Relaxed structures: TaNbN2

In TaNbN2, every N atom was replaced by C or P. Each began in the structure of TaNbN2, and the atoms and the lattice relaxed within its symmetry.

TaNbC2 (P-6), held on the lattice of TaNbN2, relaxed in PBEsol (VASP):
{"group": "P-6", "cell": {"a": 5.19, "c": 5.786}, "sites": [["C", "6l", 0.072, 0.7386, 0.2501], ["Nb", "1a", 0, 0, 0], ["Nb", "1c", "1/3", "2/3", 0], ["Nb", "1d", "1/3", "2/3", 0.5], ["Ta", "1b", 0, 0, 0.5], ["Ta", "2i", "2/3", "1/3", 0.2489]]}
